Relaxed structures: MgZn2SeTe2

In MgZn2SeTe2, one Te atom in 18 (next to 3 Mg and 1 Zn) was replaced by As or I. All runs used one cell of 54 atoms, in which the atoms and the lattice relaxed.

MgZn2SeTe2 (P3m1), relaxed in r2SCAN+D4 (our DFT code):
{"group": "P3m1", "cell": {"a": 4.271, "c": 10.539}, "sites": [["Mg", "1b", "1/3", "2/3", 0.1834], ["Se", "1b", "1/3", "2/3", 0.4266], ["Te", "1a", 0, 0, 0.0766], ["Te", "1c", "2/3", "1/3", 0.7425], ["Zn", "1a", 0, 0, 0.8276], ["Zn", "1c", "2/3", "1/3", 0.4933]]}

MgZn2SeTe2 (P3m1), relaxed in LDA (CP2K):
{"group": "P3m1", "cell": {"a": 4.233, "c": 10.452}, "sites": [["Mg", "1c", "2/3", "1/3", 0.8159], ["Se", "1c", "2/3", "1/3", 0.5708], ["Te", "1a", 0, 0, 0.2576], ["Te", "1b", "1/3", "2/3", 0.9251], ["Zn", "1a", 0, 0, 0.5068], ["Zn", "1b", "1/3", "2/3", 0.1738]]}

As substituting for Te (next to 3 Mg and 1 Zn) in MgZn2SeTe2 (P3m1), 1 in 18, relaxed in r2SCAN (our DFT code):
{"group": "R3m", "cell": {"a": 12.795, "c": 31.766}, "sites": [["As", "3a", 0, 0, 0.9145], ["Mg", "9b", 0.2066, 0.1033, 0.9486], ["Mg", "9b", 0.2218, 0.4436, 0.95], ["Mg", "9b", 0.2222, 0.4444, 0.2836], ["Se", "9b", 0.222, 0.4441, 0.0309], ["Se", "9b", 0.222, 0.111, 0.0303], ["Se", "9b", 0.2222, 0.4444, 0.3643], ["Te", "3a", 0, 0, 0.2475], ["Te", "3a", 0, 0, 0.5806], ["Te", "9b", 0.1093, 0.2186, 0.8034], ["Te", "9b", 0.1107, 0.5553, 0.1362], ["Te", "9b", 0.111, 0.5555, 0.8029], ["Te", "18c", 0.0025, 0.3345, 0.5809], ["Zn", "3a", 0, 0, 0.1648], ["Zn", "3a", 0, 0, 0.4978], ["Zn", "3a", 0, 0, 0.8399], ["Zn", "9b", 0.1102, 0.2204, 0.0531], ["Zn", "9b", 0.1105, 0.5553, 0.387], ["Zn", "9b", 0.111, 0.2221, 0.3866], ["Zn", "18c", 0.0006, 0.335, 0.4982]]}

As substituting for Te (next to 3 Mg and 1 Zn) in MgZn2SeTe2 (P3m1), 1 in 18, relaxed in PBEsol (our DFT code):
{"group": "R3m", "cell": {"a": 12.697, "c": 31.654}, "sites": [["As", "3a", 0, 0, 0.7528], ["Mg", "9b", 0.1031, 0.2062, 0.7177], ["Mg", "9b", 0.11, 0.555, 0.0498], ["Mg", "9b", 0.1111, 0.5555, 0.7161], ["Se", "9b", 0.1107, 0.5553, 0.9686], ["Se", "9b", 0.1111, 0.5555, 0.6351], ["Se", "9b", 0.1111, 0.2222, 0.6359], ["Te", "3a", 0, 0, 0.0867], ["Te", "3a", 0, 0, 0.4198], ["Te", "9b", 0.2184, 0.1092, 0.8633], ["Te", "9b", 0.222, 0.444, 0.8639], ["Te", "9b", 0.2221, 0.4443, 0.1972], ["Te", "18c", 0.0011, 0.3361, 0.4197], ["Zn", "3a", 0, 0, 0.1691], ["Zn", "3a", 0, 0, 0.5022], ["Zn", "3a", 0, 0, 0.8275], ["Zn", "9b", 0.2205, 0.1103, 0.6135], ["Zn", "9b", 0.2219, 0.4439, 0.6129], ["Zn", "9b", 0.222, 0.111, 0.28], ["Zn", "18c", 0.0016, 0.3339, 0.502]]}

As substituting for Te (next to 3 Mg and 1 Zn) in MgZn2SeTe2 (P3m1), 1 in 18, relaxed in r2SCAN+D4 (our DFT code):
{"group": "R3m", "cell": {"a": 12.74, "c": 31.657}, "sites": [["As", "3a", 0, 0, 0.2479], ["Mg", "9b", 0.2065, 0.1033, 0.282], ["Mg", "9b", 0.2218, 0.4435, 0.2834], ["Mg", "9b", 0.2222, 0.4444, 0.617], ["Se", "9b", 0.222, 0.4441, 0.3643], ["Se", "9b", 0.2221, 0.1111, 0.3636], ["Se", "9b", 0.2222, 0.4444, 0.6977], ["Te", "3a", 0, 0, 0.5808], ["Te", "3a", 0, 0, 0.9139], ["Te", "9b", 0.1092, 0.2185, 0.1367], ["Te", "9b", 0.1107, 0.5553, 0.4695], ["Te", "9b", 0.1109, 0.5555, 0.1362], ["Te", "18c", 0.0026, 0.3345, 0.9142], ["Zn", "3a", 0, 0, 0.1732], ["Zn", "3a", 0, 0, 0.4981], ["Zn", "3a", 0, 0, 0.8312], ["Zn", "9b", 0.1102, 0.2205, 0.3863], ["Zn", "9b", 0.1106, 0.5553, 0.7202], ["Zn", "9b", 0.111, 0.2221, 0.7198], ["Zn", "18c", 0.0006, 0.335, 0.8316]]}

As substituting for Te (next to 3 Mg and 1 Zn) in MgZn2SeTe2 (P3m1), 1 in 18, relaxed in LDA (CP2K):
{"group": "R3m", "cell": {"a": 12.627, "c": 31.409}, "sites": [["As", "3a", 0, 0, 0.0861], ["Mg", "9b", 0.1027, 0.2054, 0.051], ["Mg", "9b", 0.1104, 0.5552, 0.3832], ["Mg", "9b", 0.1111, 0.2222, 0.3825], ["Se", "9b", 0.1108, 0.5554, 0.3017], ["Se", "9b", 0.111, 0.5555, 0.6355], ["Se", "9b", 0.1111, 0.5555, 0.968], ["Te", "3a", 0, 0, 0.42], ["Te", "3a", 0, 0, 0.7534], ["Te", "9b", 0.2185, 0.1092, 0.1966], ["Te", "9b", 0.222, 0.4439, 0.1972], ["Te", "9b", 0.2221, 0.4441, 0.5306], ["Te", "18c", 0.0011, 0.3361, 0.753], ["Zn", "3a", 0, 0, 0.1612], ["Zn", "3a", 0, 0, 0.5027], ["Zn", "3a", 0, 0, 0.8361], ["Zn", "9b", 0.2206, 0.1103, 0.947], ["Zn", "9b", 0.2219, 0.111, 0.6135], ["Zn", "9b", 0.2219, 0.4439, 0.9463], ["Zn", "18c", 0.0015, 0.3338, 0.8356]]}

I substituting for Te (next to 3 Mg and 1 Zn) in MgZn2SeTe2 (P3m1), 1 in 18, relaxed in r2SCAN (our DFT code):
{"group": "R3m", "cell": {"a": 12.91, "c": 31.826}, "sites": [["I", "3a", 0, 0, 0.7516], ["Mg", "9b", 0.101, 0.5505, 0.3808], ["Mg", "9b", 0.1105, 0.2211, 0.3821], ["Mg", "9b", 0.1109, 0.5554, 0.7163], ["Se", "9b", 0.1101, 0.2202, 0.6347], ["Se", "9b", 0.1107, 0.5554, 0.6356], ["Se", "9b", 0.111, 0.2221, 0.3016], ["Te", "3a", 0, 0, 0.0852], ["Te", "3a", 0, 0, 0.4183], ["Te", "9b", 0.2202, 0.4404, 0.5309], ["Te", "9b", 0.2216, 0.1108, 0.197], ["Te", "9b", 0.2222, 0.1111, 0.5297], ["Te", "18c", 0.0017, 0.3337, 0.4186], ["Zn", "3a", 0, 0, 0.1682], ["Zn", "3a", 0, 0, 0.5014], ["Zn", "3a", 0, 0, 0.8482], ["Zn", "9b", 0.2215, 0.443, 0.2801], ["Zn", "9b", 0.2219, 0.4438, 0.6153], ["Zn", "9b", 0.222, 0.4439, 0.9474], ["Zn", "18c", 0.0001, 0.3314, 0.1685]]}

I substituting for Te (next to 3 Mg and 1 Zn) in MgZn2SeTe2 (P3m1), 1 in 18, relaxed in PBEsol (our DFT code):
{"group": "R3m", "cell": {"a": 12.807, "c": 31.693}, "sites": [["I", "3a", 0, 0, 0.9135], ["Mg", "9b", 0.2172, 0.4345, 0.6193], ["Mg", "9b", 0.2209, 0.1104, 0.2849], ["Mg", "9b", 0.222, 0.4441, 0.2839], ["Se", "9b", 0.2203, 0.1102, 0.0325], ["Se", "9b", 0.2219, 0.111, 0.3657], ["Se", "9b", 0.222, 0.4441, 0.3649], ["Te", "3a", 0, 0, 0.2477], ["Te", "3a", 0, 0, 0.5809], ["Te", "9b", 0.1071, 0.5536, 0.4689], ["Te", "9b", 0.1108, 0.2217, 0.4696], ["Te", "9b", 0.111, 0.2221, 0.1367], ["Te", "18c", 0.0003, 0.3352, 0.5807], ["Zn", "3a", 0, 0, 0.165], ["Zn", "3a", 0, 0, 0.4982], ["Zn", "3a", 0, 0, 0.8202], ["Zn", "9b", 0.1098, 0.5549, 0.7199], ["Zn", "9b", 0.1107, 0.5554, 0.0528], ["Zn", "9b", 0.1107, 0.5554, 0.3849], ["Zn", "18c", 0.0017, 0.3349, 0.1646]]}

I substituting for Te (next to 3 Mg and 1 Zn) in MgZn2SeTe2 (P3m1), 1 in 18, relaxed in r2SCAN+D4 (our DFT code):
{"group": "R3m", "cell": {"a": 12.855, "c": 31.7}, "sites": [["I", "3a", 0, 0, 0.752], ["Mg", "9b", 0.1013, 0.5507, 0.3808], ["Mg", "9b", 0.1105, 0.2211, 0.382], ["Mg", "9b", 0.1108, 0.5554, 0.7162], ["Se", "9b", 0.11, 0.22, 0.6347], ["Se", "9b", 0.1107, 0.5553, 0.6355], ["Se", "9b", 0.111, 0.222, 0.3015], ["Te", "3a", 0, 0, 0.0852], ["Te", "3a", 0, 0, 0.4183], ["Te", "9b", 0.2202, 0.4404, 0.531], ["Te", "9b", 0.2217, 0.1108, 0.197], ["Te", "9b", 0.2221, 0.1111, 0.5298], ["Te", "18c", 0.0017, 0.3337, 0.4187], ["Zn", "3a", 0, 0, 0.1682], ["Zn", "3a", 0, 0, 0.5014], ["Zn", "3a", 0, 0, 0.8477], ["Zn", "9b", 0.2216, 0.4432, 0.2802], ["Zn", "9b", 0.2218, 0.4437, 0.6154], ["Zn", "9b", 0.222, 0.4439, 0.9474], ["Zn", "18c", 0.0001, 0.3316, 0.1685]]}

I substituting for Te (next to 3 Mg and 1 Zn) in MgZn2SeTe2 (P3m1), 1 in 18, relaxed in HSE06 (VASP):
{"group": "R3m", "cell": {"a": 12.949, "c": 31.913}, "sites": [["I", "3a", 0, 0, 0.249], ["Mg", "9b", 0.2169, 0.4337, 0.9525], ["Mg", "9b", 0.2211, 0.1105, 0.6178], ["Mg", "9b", 0.2221, 0.4443, 0.617], ["Se", "9b", 0.2202, 0.1101, 0.3649], ["Se", "9b", 0.222, 0.4441, 0.6974], ["Se", "9b", 0.2221, 0.111, 0.698], ["Te", "3a", 0, 0, 0.582], ["Te", "3a", 0, 0, 0.9152], ["Te", "9b", 0.1071, 0.5536, 0.8024], ["Te", "9b", 0.1108, 0.2216, 0.803], ["Te", "9b", 0.1111, 0.2222, 0.4703], ["Te", "18c", 0.0003, 0.3349, 0.9151], ["Zn", "3a", 0, 0, 0.1524], ["Zn", "3a", 0, 0, 0.4988], ["Zn", "3a", 0, 0, 0.832], ["Zn", "9b", 0.1097, 0.5549, 0.053], ["Zn", "9b", 0.1106, 0.5553, 0.7179], ["Zn", "9b", 0.1106, 0.5553, 0.3858], ["Zn", "18c", 0.002, 0.3352, 0.4983]]}

I substituting for Te (next to 3 Mg and 1 Zn) in MgZn2SeTe2 (P3m1), 1 in 18, relaxed in LDA (CP2K):
{"group": "R3m", "cell": {"a": 12.731, "c": 31.458}, "sites": [["I", "3a", 0, 0, 0.0867], ["Mg", "9b", 0.1001, 0.5501, 0.7137], ["Mg", "9b", 0.1102, 0.2205, 0.7147], ["Mg", "9b", 0.1109, 0.5555, 0.0497], ["Se", "9b", 0.1103, 0.2205, 0.967], ["Se", "9b", 0.1109, 0.2219, 0.6338], ["Se", "9b", 0.1109, 0.5555, 0.9683], ["Te", "3a", 0, 0, 0.4196], ["Te", "3a", 0, 0, 0.7523], ["Te", "9b", 0.2205, 0.4409, 0.8645], ["Te", "9b", 0.2219, 0.111, 0.5305], ["Te", "9b", 0.2221, 0.1111, 0.8633], ["Te", "18c", 0.0021, 0.3334, 0.7527], ["Zn", "3a", 0, 0, 0.1789], ["Zn", "3a", 0, 0, 0.5024], ["Zn", "3a", 0, 0, 0.8353], ["Zn", "9b", 0.2216, 0.4432, 0.6135], ["Zn", "9b", 0.2218, 0.4437, 0.2807], ["Zn", "9b", 0.2222, 0.4444, 0.9486], ["Zn", "18c", 0.0015, 0.3347, 0.1691]]}
